Relaxed structures from a DFT study of interstitial Ni in GeSi (F-43m)

They can include metastable forms and reference structures, such as a clean host or a free molecule. Learned potentials proposed many of the starting structures, and made any amorphous part.

A periodic cell (Ge27NiSi27, charge +2), relaxed in r2SCAN:
55
Lattice="-8.3202 0 8.3202 0 8.3202 8.3202 -8.3202 8.3202 0" pbc="T T T"
Ge -2.771 2.774 0.04
Ge -5.548 5.546 0.046
Ge -8.305 8.342 0.039
Ge -5.54 2.775 2.805
Ge -0.025 2.771 2.792
Ge -8.299 5.546 2.799
Ge -2.772 5.553 2.808
Ge -11.089 8.336 2.796
Ge -5.551 8.303 2.797
Si -4.159 4.159 4.185
Si -6.931 6.917 4.193
Si -9.721 9.707 4.187
Ge -8.34 8.31 5.549
Ge -8.306 2.776 5.577
Ge -11.1 5.542 5.566
Ge -5.537 5.552 5.574
Ge -13.866 8.338 5.575
Ge -11.09 11.111 5.572
Ge -5.569 11.129 5.663
Si -12.476 9.709 6.945
Si -6.929 4.161 6.952
Si -9.715 6.921 6.952
Si -4.161 6.942 6.95
Si -6.956 9.649 6.956
Si -9.699 12.471 6.962
Ge -5.55 2.772 8.321
Ge -8.335 5.535 8.332
Ge -2.749 5.608 8.347
Ge -11.118 8.309 8.327
Ge -8.321 11.097 8.344
Ge -5.542 8.319 8.353
Si -9.715 4.16 9.736
Si -12.477 6.917 9.736
Si -6.95 6.905 9.711
Si -9.705 9.645 9.706
Si -4.165 9.702 9.736
Si -12.449 12.442 9.676
Si -6.93 12.459 9.736
Si -15.233 9.717 9.752
Si -9.681 15.261 9.757
Ge -5.53 5.62 11.13
Ge -8.309 8.317 11.123
Ge -11 11.121 11.098
Ni -13.265 11.698 11.716
Si -9.714 6.943 12.502
Si -12.494 9.677 12.483
Si -6.93 9.703 12.502
Si -15.308 12.446 12.527
Si -9.674 12.489 12.524
Si -12.462 15.271 12.523
Ge -8.316 5.61 13.913
Ge -11.085 8.362 13.902
Si -9.692 9.716 15.294
Si -12.463 12.49 15.313
Si -15.228 15.263 15.303

A periodic cell (Ge27NiSi27, charge +2, atomic moments summing to 1.3 μB), relaxed in r2SCAN:
55
Lattice="-8.3202 0 8.3202 0 8.3202 8.3202 -8.3202 8.3202 0" pbc="T T T"
Ge -2.764 2.764 0.042
Ge -5.542 5.533 0.037
Ge -8.298 8.325 0.044
Ge -5.539 2.772 2.803
Ge -0.025 2.778 2.778
Ge -8.306 5.535 2.8
Ge -2.774 5.548 2.808
Ge -11.087 8.338 2.797
Ge -5.553 8.29 2.789
Si -4.161 4.16 4.185
Si -6.932 6.917 4.189
Si -9.714 9.721 4.187
Ge -8.336 8.311 5.54
Ge -8.298 2.763 5.578
Ge -11.096 5.541 5.563
Ge -5.537 5.548 5.57
Ge -13.862 8.335 5.573
Ge -2.735 8.322 5.618
Ge -11.094 11.107 5.569
Ge -8.308 13.901 5.615
Ge -5.532 11.104 5.654
Si -6.934 4.17 6.946
Si -9.716 6.936 6.945
Si -6.97 9.679 6.944
Si -4.168 6.927 6.967
Si -12.477 9.719 6.95
Si -9.708 12.473 6.965
Ge -5.562 2.776 8.318
Ge -8.343 5.536 8.321
Ge -11.122 8.308 8.325
Ge -5.542 8.332 8.341
Ge -8.319 11.101 8.345
Ge -11.063 13.897 8.367
Si -9.72 4.171 9.729
Si -12.476 6.917 9.732
Si -6.977 6.939 9.683
Si -9.718 9.676 9.69
Si -4.165 9.705 9.737
Si -12.494 12.472 9.69
Si -6.927 12.465 9.738
Si -15.231 9.723 9.754
Si -9.683 15.263 9.764
Ge -5.555 5.648 11.124
Ge -8.322 8.329 11.122
Ge -11.008 11.089 11.143
Ni -13.269 11.694 11.722
Si -9.702 6.931 12.498
Si -12.477 9.64 12.496
Si -6.925 9.704 12.499
Si -15.305 12.486 12.487
Si -9.672 12.486 12.537
Si -12.456 15.28 12.525
Si -9.679 9.715 15.304
Si -12.446 12.488 15.31
Si -15.219 15.265 15.303

A periodic cell (Ge27NiSi27, charge +4), relaxed in r2SCAN:
55
Lattice="-8.3202 0 8.3202 0 8.3202 8.3202 -8.3202 8.3202 0" pbc="T T T"
Ge -2.751 2.767 0.021
Ge -2.78 0.038 2.763
Ge -5.55 2.797 2.773
Ge -0.038 2.776 2.756
Ge -2.791 5.554 2.772
Si -4.166 4.161 4.152
Si -6.938 6.927 4.173
Si -9.728 9.718 4.159
Ge -5.566 0.04 5.547
Ge -2.791 2.791 5.536
Ge -5.547 5.556 5.53
Ge -0.031 5.557 5.544
Ge -11.101 5.693 5.518
Ge -8.335 8.345 5.516
Ge -5.681 11.103 5.484
Ge -8.299 2.771 5.576
Ge -2.759 8.297 5.566
Si -6.93 4.178 6.92
Si -4.179 6.922 6.921
Si -12.488 9.721 6.917
Si -9.728 12.475 6.916
Si -9.656 6.946 6.999
Si -6.934 9.672 6.988
Ge -5.573 2.779 8.291
Ge -8.299 5.54 8.345
Ge -2.784 5.559 8.295
Ge -5.522 8.32 8.337
Ge -0.013 8.318 8.309
Ge -11.126 8.353 8.309
Ge -8.338 11.13 8.306
Si -12.545 12.519 9.649
Si -9.72 4.173 9.707
Si -12.468 6.921 9.697
Si -6.939 6.949 9.711
Si -15.29 9.725 9.675
Si -9.673 9.682 9.717
Si -4.172 9.724 9.709
Si -6.931 12.466 9.701
Si -9.752 15.266 9.684
Ge -13.914 8.343 11.03
Ge -11.143 11.136 10.963
Ge -8.353 13.902 11.038
Ge -5.556 5.568 11.098
Ge -8.317 8.328 11.125
Si -15.319 12.509 12.424
Si -12.518 15.306 12.446
Si -9.72 6.92 12.463
Si -12.469 9.643 12.516
Si -6.932 9.726 12.468
Si -9.662 12.471 12.533
Ni -11.816 11.812 13.14
Si -9.716 9.702 15.242
Si -15.273 15.26 15.213
Si -12.443 12.445 15.284
Ge -13.899 13.894 16.593

A periodic cell (Ge27NiSi27), relaxed in r2SCAN:
55
Lattice="-8.3202 0 8.3202 0 8.3202 8.3202 -8.3202 8.3202 0" pbc="T T T"
Ge -5.528 5.539 0.019
Ge -5.535 2.76 2.773
Ge -8.3 5.539 2.778
Ge -2.766 5.537 2.77
Ge -5.546 8.31 2.784
Ge -8.316 11.061 2.753
Si -4.157 4.161 4.16
Si -6.938 6.942 4.177
Si -9.705 9.695 4.154
Ge -5.533 0.001 5.532
Ge -8.31 2.767 5.548
Ge -5.546 5.543 5.55
Ge -0.015 5.539 5.536
Ge -11.093 11.078 5.538
Ge -11.022 5.538 5.564
Ge -8.32 8.331 5.564
Ge -2.776 8.309 5.55
Ge -5.547 11.036 5.556
Si -6.939 4.17 6.939
Si -4.173 6.944 6.939
Si -12.483 9.709 6.931
Si -9.715 12.48 6.923
Si -9.707 6.959 6.956
Si -6.95 9.727 6.957
Ge -5.548 2.767 8.312
Ge -2.777 5.54 8.303
Ge -8.328 5.551 8.329
Ge -11.1 8.331 8.336
Ge -5.559 8.327 8.328
Ge -8.331 11.11 8.335
Ge -2.752 11.066 8.32
Ge -8.305 16.608 8.302
Si -9.701 4.151 9.706
Si -12.478 6.94 9.72
Si -6.955 6.957 9.712
Si -15.245 9.685 9.692
Si -9.722 9.732 9.724
Si -4.15 9.698 9.706
Si -12.478 12.478 9.686
Si -6.919 12.482 9.715
Si -9.693 15.229 9.696
Ge -5.563 5.535 11.027
Ge -8.334 8.333 11.104
Ge -11.111 11.109 11.115
Ge -11.076 16.617 11.075
Si -9.715 6.938 12.482
Si -12.481 9.693 12.489
Si -6.927 9.712 12.483
Si -15.292 12.473 12.463
Si -9.682 12.481 12.481
Si -12.47 15.27 12.469
Ni -13.345 13.328 13.357
Si -9.691 9.692 15.248
Si -15.227 15.23 15.233
Si -12.456 12.477 15.292

A periodic cell (Ge27NiSi27, charge -2), relaxed in r2SCAN:
55
Lattice="-8.3202 0 8.3202 0 8.3202 8.3202 -8.3202 8.3202 0" pbc="T T T"
Ge -5.541 5.498 0.065
Ge -2.767 5.539 2.773
Ge -5.544 8.32 2.776
Si -9.692 9.712 4.145
Si -4.162 4.152 4.162
Si -6.931 6.942 4.167
Ge -11.058 5.53 5.535
Ge -0.055 5.501 5.543
Ge -2.77 8.319 5.549
Ge -11.085 11.07 5.539
Ge -5.542 11.057 5.547
Ge -5.549 5.531 5.551
Ge -8.319 8.324 5.555
Si -6.938 4.158 6.94
Si -9.717 6.949 6.929
Si -4.166 6.941 6.936
Si -12.497 9.719 6.923
Si -6.939 9.731 6.941
Si -9.746 12.486 6.947
Ge -8.326 5.56 8.327
Ge -11.109 8.322 8.321
Ge -5.555 8.324 8.322
Ge -13.872 11.074 8.328
Ge -8.337 11.106 8.338
Ge -11.099 13.866 8.335
Si -9.698 4.164 9.704
Si -12.49 6.94 9.722
Si -6.927 6.949 9.719
Si -15.264 9.671 9.674
Si -9.717 9.72 9.72
Si -4.145 9.71 9.694
Si -12.482 12.48 9.696
Si -6.945 12.483 9.75
Si -9.67 15.279 9.675
Ge -5.533 5.527 11.058
Ge -8.318 8.322 11.112
Ge -16.611 11.074 11.075
Ge -11.103 11.096 11.109
Ge -5.536 11.064 11.088
Ge -8.333 13.865 11.104
Ge -11.048 16.626 11.053
Si -9.716 6.943 12.492
Si -12.492 9.702 12.497
Si -6.918 9.717 12.498
Si -15.279 12.499 12.492
Si -9.692 12.483 12.486
Si -12.466 15.304 12.461
Ni -13.462 13.51 13.466
Ge -13.844 16.63 13.847
Ge -8.325 11.073 13.872
Si -15.13 15.117 15.137
Si -9.669 9.672 15.269
Si -12.491 12.494 15.288
Ge -11.068 11.077 16.615
Ge -16.56 16.531 16.565

A periodic cell (Ge27NiSi27, charge -1, atomic moments summing to 0.3 μB), relaxed in r2SCAN:
55
Lattice="-8.3202 0 8.3202 0 8.3202 8.3202 -8.3202 8.3202 0" pbc="T T T"
Ge -5.541 5.522 0.036
Ge -8.315 5.538 2.779
Ge -2.767 5.54 2.772
Ge -5.542 8.312 2.777
Si -4.158 4.157 4.16
Si -6.932 6.939 4.168
Si -9.702 9.705 4.155
Ge -11.035 5.531 5.546
Ge -5.545 5.536 5.548
Ge -0.028 5.525 5.545
Ge -2.772 8.312 5.547
Ge -5.541 11.037 5.546
Ge -11.091 11.077 5.542
Ge -8.319 8.322 5.555
Si -6.935 4.163 6.937
Si -4.166 6.939 6.936
Si -9.714 6.955 6.945
Si -12.491 9.712 6.926
Si -6.947 9.728 6.948
Si -9.725 12.484 6.935
Ge -8.324 5.553 8.324
Ge -11.106 8.329 8.328
Ge -5.553 8.323 8.321
Ge -13.869 11.079 8.318
Ge -8.334 11.106 8.336
Ge -11.095 13.86 8.318
Si -9.699 4.16 9.705
Si -12.481 6.939 9.716
Si -6.944 6.956 9.714
Si -15.249 9.69 9.694
Si -9.717 9.725 9.72
Si -4.152 9.703 9.705
Si -12.478 12.479 9.686
Si -6.933 12.482 9.729
Si -9.684 15.252 9.689
Ge -5.545 5.531 11.036
Ge -8.327 8.328 11.108
Ge -16.627 11.073 11.083
Ge -11.105 11.103 11.107
Ge -5.538 11.075 11.094
Ge -11.065 16.618 11.069
Si -9.711 6.94 12.486
Si -12.481 9.695 12.486
Si -6.923 9.711 12.491
Si -15.281 12.492 12.482
Si -9.683 12.478 12.48
Si -12.475 15.286 12.472
Ni -13.373 13.379 13.38
Ge -8.316 11.078 13.87
Ge -13.856 16.629 13.856
Si -15.209 15.203 15.216
Si -9.688 9.69 15.254
Si -12.479 12.487 15.289
Ge -11.077 11.074 16.632
Ge -16.61 16.595 16.615

A periodic cell (Ge27NiSi27, charge +1, atomic moments summing to 0.7 μB), relaxed in r2SCAN:
55
Lattice="-8.3202 0 8.3202 0 8.3202 8.3202 -8.3202 8.3202 0" pbc="T T T"
Ge -2.77 2.77 0.039
Ge -5.544 5.542 0.044
Ge -8.3 8.339 0.044
Ge -5.542 2.772 2.803
Ge -8.3 5.544 2.801
Ge -2.77 5.549 2.808
Ge -11.09 8.331 2.799
Ge -5.542 8.306 2.802
Ge -8.337 11.094 2.798
Si -4.158 4.162 4.186
Si -6.927 6.926 4.188
Si -9.718 9.714 4.185
Ge -8.342 8.303 5.549
Ge -8.306 2.771 5.576
Ge -5.536 5.55 5.574
Ge -13.865 8.331 5.575
Ge -2.755 8.342 5.589
Ge -11.09 11.105 5.574
Ge -5.562 11.102 5.655
Si -9.721 6.919 6.944
Si -12.478 9.714 6.947
Si -6.928 4.165 6.952
Si -4.157 6.942 6.959
Si -6.964 9.662 6.954
Si -9.7 12.481 6.963
Ge -8.336 5.532 8.329
Ge -11.116 8.302 8.324
Ge -5.547 8.317 8.347
Ge -13.865 11.095 8.327
Ge -8.322 11.089 8.344
Ge -11.067 13.911 8.352
Si -9.714 4.163 9.736
Si -12.477 6.925 9.738
Si -6.958 6.921 9.706
Si -9.712 9.662 9.702
Si -4.165 9.706 9.734
Si -12.459 12.47 9.688
Si -6.931 12.466 9.734
Si -15.228 9.726 9.755
Si -9.681 15.269 9.755
Ge -5.545 5.618 11.119
Ge -8.317 8.318 11.118
Ge -11.009 11.102 11.104
Ni -13.271 11.689 11.712
Si -9.706 6.943 12.506
Si -12.48 9.681 12.505
Si -6.931 9.706 12.501
Si -15.297 12.47 12.523
Si -9.676 12.488 12.517
Si -12.468 15.274 12.516
Ge -16.632 13.911 13.917
Ge -11.107 13.85 13.878
Si -9.689 9.718 15.296
Si -12.469 12.487 15.308
Si -15.23 15.269 15.304

A periodic cell (Ge27NiSi27, charge +3, atomic moments summing to 0.7 μB), relaxed in r2SCAN:
55
Lattice="-8.3202 0 8.3202 0 8.3202 8.3202 -8.3202 8.3202 0" pbc="T T T"
Ge -2.762 2.774 0.015
Ge -2.779 0.034 2.759
Ge -5.552 2.799 2.77
Ge -0.033 2.78 2.756
Ge -2.791 5.559 2.768
Si -4.168 4.166 4.152
Si -6.941 6.934 4.161
Si -9.724 9.715 4.158
Ge -5.565 0.034 5.545
Ge -2.791 2.789 5.533
Ge -5.554 5.559 5.53
Ge -0.033 5.558 5.54
Ge -11.101 5.676 5.526
Ge -8.334 8.34 5.526
Ge -5.67 11.111 5.519
Ge -8.306 2.777 5.563
Ge -2.772 8.31 5.554
Si -6.934 4.173 6.921
Si -4.178 6.926 6.921
Si -12.486 9.716 6.919
Si -9.726 12.473 6.917
Si -9.672 6.936 6.978
Si -6.942 9.664 6.974
Ge -5.568 2.781 8.293
Ge -8.306 5.543 8.338
Ge -2.785 5.559 8.291
Ge -11.117 8.345 8.312
Ge -5.526 8.321 8.337
Ge -8.334 11.123 8.31
Si -9.722 4.17 9.707
Si -12.48 6.93 9.697
Si -6.936 6.939 9.712
Si -15.283 9.723 9.681
Si -9.677 9.669 9.708
Si -4.171 9.723 9.71
Si -12.527 12.508 9.654
Si -6.938 12.472 9.698
Si -9.745 15.265 9.681
Ge -11.116 11.13 10.976
Ge -5.55 5.557 11.098
Ge -8.311 8.325 11.12
Ge -13.9 8.352 11.053
Ge -8.345 13.913 11.053
Si -15.311 12.504 12.438
Si -12.513 15.298 12.45
Si -9.722 6.926 12.466
Si -12.478 9.661 12.499
Si -6.931 9.725 12.471
Si -9.671 12.466 12.499
Ni -11.807 11.804 13.153
Si -9.722 9.708 15.239
Si -15.279 15.261 15.217
Si -12.47 12.45 15.283
Ge -8.335 8.329 16.626
Ge -13.897 13.908 16.607

A periodic cell (Ge27NiSi27, charge +3, atomic moments summing to 1.9 μB), relaxed in r2SCAN:
55
Lattice="-8.3202 0 8.3202 0 8.3202 8.3202 -8.3202 8.3202 0" pbc="T T T"
Ge -2.767 2.767 0.017
Ge -2.782 0.034 2.758
Ge -0.029 2.784 2.757
Si -4.179 4.156 4.153
Si -6.943 6.944 4.16
Si -9.723 9.714 4.159
Ge -5.553 0.033 5.533
Ge -2.78 2.803 5.534
Ge -5.557 5.563 5.53
Ge -11.11 5.672 5.53
Ge -8.333 8.333 5.528
Ge -5.672 11.12 5.532
Ge -8.306 2.767 5.56
Ge -2.767 8.303 5.563
Si -6.936 4.165 6.921
Si -4.176 6.926 6.923
Si -12.48 9.714 6.92
Si -9.717 12.482 6.924
Si -9.667 6.949 6.977
Si -6.938 9.671 6.973
Ge -5.558 2.782 8.29
Ge -8.311 5.535 8.331
Ge -2.778 5.565 8.294
Ge -11.113 8.333 8.31
Ge -5.529 8.307 8.335
Ge -8.332 11.113 8.312
Si -9.729 4.167 9.711
Si -12.485 6.944 9.698
Si -6.941 6.932 9.71
Si -15.28 9.729 9.683
Si -9.672 9.672 9.704
Si -4.179 9.717 9.709
Si -12.519 12.511 9.654
Si -6.945 12.482 9.697
Si -9.744 15.281 9.68
Ge -11.11 11.121 10.974
Ge -11.116 5.562 11.084
Ge -5.546 5.552 11.09
Ge -13.909 8.339 11.052
Ge -8.313 8.307 11.116
Ge -5.56 11.114 11.084
Ge -8.35 13.91 11.052
Si -15.308 12.511 12.439
Si -12.517 15.305 12.438
Si -9.732 6.926 12.475
Si -12.472 9.663 12.494
Si -6.942 9.715 12.473
Si -9.665 12.461 12.488
Ni -11.798 11.796 13.164
Ge -8.34 5.567 13.856
Si -9.725 9.713 15.244
Si -15.277 15.28 15.217
Si -12.475 12.46 15.294
Ge -8.332 8.333 16.623
Ge -13.908 13.908 16.614

A periodic cell (Ge27NiSi27, charge +2), relaxed in r2SCAN:
55
Lattice="-8.3202 0 8.3202 0 8.3202 8.3202 -8.3202 8.3202 0" pbc="T T T"
Ge -5.528 2.791 2.783
Ge -8.293 5.556 2.795
Si -4.167 4.215 4.141
Si -9.66 9.683 4.119
Si -6.914 6.961 4.151
Ni -11.793 9.017 4.833
Ge -8.345 2.807 5.539
Ge -2.763 2.887 5.518
Ge -11.091 5.569 5.539
Ge -5.547 5.591 5.546
Ge -8.298 8.342 5.541
Si -6.96 4.197 6.904
Si -9.722 6.969 6.907
Si -4.152 6.952 6.93
Si -6.924 9.725 6.92
Si -12.495 9.707 6.957
Si -9.672 12.473 6.957
Ge -8.317 0.023 8.309
Ge -11.09 2.801 8.291
Ge -5.57 2.853 8.303
Ge -13.837 5.554 8.334
Ge -8.335 5.595 8.301
Ge -2.778 5.557 8.305
Ge -5.552 8.343 8.301
Ge -11.088 8.352 8.323
Ge -8.295 11.096 8.336
Si -9.726 4.193 9.677
Si -12.479 6.963 9.705
Si -6.951 6.967 9.689
Si -15.255 9.716 9.691
Si -9.714 9.728 9.708
Si -4.178 9.748 9.659
Si -12.483 12.506 9.709
Si -6.917 12.486 9.713
Si -9.672 15.201 9.692
Ge -2.746 8.367 10.965
Ge -8.322 2.85 11.059
Ge -11.086 5.594 11.078
Ge -5.555 5.617 11.079
Ge -8.34 8.345 11.084
Ge -13.863 8.36 11.083
Ge -11.103 11.123 11.087
Si -9.707 6.95 12.483
Si -12.475 9.724 12.475
Si -6.974 9.751 12.456
Si -15.24 12.5 12.472
Si -9.716 12.495 12.468
Si -12.474 15.262 12.487
Ge -8.322 5.559 13.849
Ge -11.096 8.343 13.86
Ge -5.66 8.383 13.891
Ge -13.862 11.118 13.853
Si -9.707 9.713 15.242
Si -12.478 12.491 15.236
Si -15.253 15.205 15.274

A periodic cell (Ge27NiSi27, charge +1, atomic moments summing to 0.7 μB), relaxed in r2SCAN:
55
Lattice="-8.3202 0 8.3202 0 8.3202 8.3202 -8.3202 8.3202 0" pbc="T T T"
Ge -2.799 5.542 2.756
Ge -5.587 8.233 2.789
Si -4.19 4.161 4.143
Si -9.731 9.714 4.127
Si -7.001 6.933 4.197
Ge -2.796 2.776 5.514
Ge -0.012 5.531 5.521
Ge -5.563 5.559 5.537
Ge -11.133 5.579 5.556
Ge -8.365 8.359 5.556
Si -7 4.202 6.915
Si -4.167 6.934 6.916
Si -9.753 6.966 6.942
Si -12.509 9.698 6.881
Si -6.935 9.711 6.923
Si -9.717 12.456 6.908
Ge -5.575 2.806 8.206
Ge -2.77 5.54 8.284
Ge -8.365 5.581 8.323
Ge -5.554 8.321 8.302
Ge -11.152 8.352 8.331
Ge -8.327 11.091 8.304
Ge -5.577 13.851 8.303
Si -9.733 4.161 9.694
Si -12.509 6.905 9.69
Si -6.938 6.936 9.692
Si -15.281 9.707 9.705
Si -9.698 9.688 9.695
Si -4.174 9.708 9.689
Si -12.494 12.497 9.693
Si -6.958 12.475 9.703
Si -9.719 15.252 9.682
Ni -13.095 10.327 10.32
Ge -8.342 2.786 11.069
Ge -5.561 5.552 11.072
Ge -8.327 8.307 11.083
Ge -2.787 8.32 11.066
Ge -11 11.131 11.091
Ge -5.565 11.09 11.077
Ge -8.34 13.88 11.08
Si -12.5 15.256 12.45
Si -9.72 6.915 12.457
Si -12.5 9.708 12.482
Si -6.955 9.707 12.463
Si -15.257 12.465 12.456
Si -9.716 12.524 12.52
Ge -11.095 8.317 13.836
Ge -5.573 8.308 13.834
Ge -13.87 11.103 13.859
Ge -8.34 11.09 13.858
Si -9.719 9.693 15.243
Si -12.498 12.476 15.25
Si -15.269 15.235 15.229
Ge -8.312 8.317 16.613
Ge -11.104 11.091 16.623

A periodic cell (Ge27NiSi27, charge +1, atomic moments summing to 0.7 μB), relaxed in r2SCAN:
55
Lattice="-8.3202 0 8.3202 0 8.3202 8.3202 -8.3202 8.3202 0" pbc="T T T"
Ni -2.605 2.949 2.672
Si -4.14 4.135 4.134
Si -6.924 6.939 4.122
Si -9.736 9.716 4.112
Ge -5.508 5.582 5.503
Ge -8.305 8.354 5.5
Ge -11.096 11.081 5.558
Si -6.883 4.154 6.878
Si -4.133 6.945 6.921
Si -9.697 6.956 6.882
Si -12.488 9.679 6.926
Si -6.915 9.71 6.912
Si -9.692 12.471 6.916
Ge -8.22 5.635 8.222
Ge -11.042 2.802 8.31
Ge -5.539 2.773 8.304
Ge -2.767 5.536 8.298
Ge -11.08 8.313 8.302
Ge -5.5 8.367 8.308
Ge -8.311 11.086 8.302
Si -9.6 4.236 9.597
Si -12.475 6.918 9.679
Si -6.882 6.963 9.697
Si -15.253 9.695 9.679
Si -9.698 9.698 9.688
Si -4.109 9.736 9.745
Si -12.466 12.468 9.689
Si -6.927 12.474 9.683
Si -9.692 15.231 9.682
Ge -8.306 2.797 11.046
Ge -11.05 5.552 11.031
Ge -13.852 8.326 11.064
Ge -8.315 8.314 11.073
Ge -11.082 11.085 11.075
Ge -5.574 11.086 11.096
Ge -13.858 13.851 11.072
Ge -8.31 13.856 11.079
Ge -11.09 16.585 11.083
Si -9.695 6.913 12.46
Si -12.468 9.7 12.462
Si -6.942 9.682 12.48
Si -15.25 12.474 12.466
Si -9.696 12.465 12.463
Si -12.486 15.22 12.481
Ge -8.313 5.54 13.849
Ge -11.071 8.324 13.845
Ge -13.85 11.097 13.845
Ge -8.313 11.092 13.859
Ge -11.076 13.851 13.855
Ge -13.865 16.622 13.853
Si -9.69 9.695 15.248
Si -12.47 12.472 15.247
Si -15.25 15.239 15.238
Ge -13.862 13.86 16.62
Ge -16.632 16.625 16.624

A periodic cell (Ge27NiSi27), relaxed in r2SCAN:
55
Lattice="-8.3202 0 8.3202 0 8.3202 8.3202 -8.3202 8.3202 0" pbc="T T T"
Ge -0.035 2.78 2.745
Ge -2.864 5.584 2.828
Ge -5.595 8.327 2.759
Si -9.714 9.693 4.129
Si -4.213 4.143 4.19
Si -6.958 6.922 4.154
Ge -2.774 2.751 5.523
Ge -0.009 5.52 5.528
Ge -8.344 8.303 5.535
Ge -2.809 8.307 5.549
Ge -5.567 11.074 5.538
Ge -5.61 5.522 5.577
Si -9.717 6.906 6.923
Si -4.185 6.909 6.935
Si -12.46 9.673 6.906
Si -6.947 9.684 6.925
Si -9.71 12.458 6.918
Si -6.974 4.101 6.97
Ge -11.096 8.287 8.314
Ge -5.56 8.297 8.32
Ge -13.819 11.058 8.302
Ge -8.33 11.066 8.312
Ge -2.791 11.079 8.335
Ge -11.094 13.844 8.305
Ge -5.553 13.834 8.311
Ge -8.323 16.587 8.291
Ni -8.563 2.836 8.441
Ge -8.367 5.526 8.356
Si -15.284 9.726 9.641
Si -12.526 6.944 9.695
Si -6.939 6.906 9.705
Si -9.711 9.68 9.7
Si -4.162 9.682 9.705
Si -12.467 12.464 9.702
Si -6.94 12.453 9.699
Si -9.707 15.227 9.697
Si -9.805 4.229 9.772
Ge -8.33 8.284 11.088
Ge -11.096 11.061 11.088
Ge -5.552 11.063 11.087
Ge -13.865 13.837 11.079
Ge -8.327 13.834 11.088
Ge -11.093 16.607 11.078
Si -9.725 6.933 12.495
Si -12.504 9.695 12.469
Si -6.926 9.665 12.464
Si -15.261 12.464 12.456
Si -9.713 12.454 12.475
Si -12.474 15.223 12.465
Ge -8.321 11.042 13.836
Ge -11.098 13.832 13.861
Ge -13.856 16.604 13.851
Si -9.705 9.689 15.244
Si -12.485 12.455 15.243
Si -15.245 15.22 15.228

A periodic cell (Ge27NiSi27), relaxed in r2SCAN:
55
Lattice="-8.3202 0 8.3202 0 8.3202 8.3202 -8.3202 8.3202 0" pbc="T T T"
Ge -2.809 5.559 2.752
Ge -5.582 8.324 2.758
Si -4.198 4.171 4.129
Si -6.985 6.938 4.126
Si -9.71 9.743 4.09
Ge -2.789 2.814 5.511
Ge -5.579 5.562 5.512
Ge -8.326 8.321 5.539
Ni -10.746 8.719 5.938
Si -6.946 4.184 6.915
Si -9.72 6.911 6.944
Si -4.191 6.952 6.905
Si -12.54 9.746 6.929
Si -6.958 9.728 6.912
Si -9.729 12.5 6.91
Ge -5.556 2.823 8.329
Ge -8.314 5.553 8.332
Ge -2.795 5.564 8.289
Ge -11.121 8.317 8.347
Ge -5.57 8.338 8.294
Ge -8.356 11.1 8.291
Si -9.728 4.181 9.7
Si -12.53 6.934 9.683
Si -6.938 6.962 9.705
Si -15.264 9.73 9.684
Si -9.732 9.726 9.691
Si -4.188 9.733 9.674
Si -12.485 12.528 9.713
Si -6.966 12.492 9.673
Si -9.729 15.274 9.667
Ge -2.784 8.349 11.046
Ge -8.301 2.818 11.074
Ge -5.533 5.603 11.109
Ge -8.348 8.335 11.076
Ge -11.117 11.1 11.077
Ge -5.58 11.102 11.062
Ge -8.359 13.869 11.054
Si -9.736 6.95 12.456
Si -12.508 9.717 12.457
Si -6.967 9.731 12.454
Si -15.249 12.526 12.473
Si -9.73 12.491 12.455
Si -12.447 15.324 12.509
Ge -8.347 5.564 13.847
Ge -11.117 8.333 13.846
Ge -13.887 11.1 13.847
Ge -5.583 8.352 13.855
Ge -8.34 11.112 13.852
Ge -11.104 13.86 13.862
Si -9.729 9.725 15.232
Si -12.506 12.488 15.234
Si -15.284 15.275 15.227
Ge -8.335 8.341 16.618
Ge -11.108 11.111 16.621
Ge -13.903 13.871 16.604

A periodic cell (Ge27NiSi27, charge -1, atomic moments summing to 0.3 μB), relaxed in r2SCAN:
55
Lattice="-8.3202 0 8.3202 0 8.3202 8.3202 -8.3202 8.3202 0" pbc="T T T"
Ge -5.534 5.51 0.049
Ge -8.323 5.541 2.783
Ge -2.768 5.535 2.772
Ge -5.543 8.318 2.778
Si -9.696 9.705 4.15
Si -4.16 4.155 4.162
Si -6.933 6.94 4.166
Ge -11.059 5.534 5.543
Ge -5.546 5.54 5.549
Ge -0.042 5.512 5.538
Ge -2.773 8.317 5.548
Ge -11.09 11.074 5.54
Ge -8.32 8.321 5.556
Ge -5.546 11.06 5.552
Si -6.934 4.16 6.936
Si -9.716 6.947 6.94
Si -4.164 6.941 6.938
Si -12.489 9.713 6.928
Si -6.945 9.724 6.948
Si -9.734 12.479 6.941
Ge -8.322 5.553 8.323
Ge -11.105 8.325 8.327
Ge -5.554 8.322 8.324
Ge -13.868 11.081 8.323
Ge -8.334 11.103 8.335
Ge -11.099 13.862 8.326
Si -9.698 4.158 9.704
Si -12.481 6.938 9.721
Si -6.938 6.947 9.718
Si -15.254 9.676 9.679
Si -9.718 9.72 9.721
Si -4.148 9.704 9.7
Si -12.481 12.479 9.699
Si -6.939 12.477 9.736
Si -9.668 15.255 9.672
Ge -5.541 5.534 11.061
Ge -8.324 8.324 11.107
Ge -16.623 11.066 11.071
Ge -11.106 11.097 11.109
Ge -5.537 11.072 11.092
Ge -11.046 16.628 11.05
Si -9.715 6.939 12.485
Si -12.487 9.702 12.493
Si -6.926 9.713 12.489
Si -15.284 12.483 12.481
Si -9.696 12.479 12.484
Si -12.456 15.299 12.454
Ni -13.469 13.507 13.475
Ge -13.84 16.637 13.841
Ge -8.321 11.08 13.869
Si -15.165 15.159 15.17
Si -9.674 9.676 15.259
Si -12.477 12.481 15.291
Ge -11.067 11.068 16.627
Ge -16.575 16.564 16.579
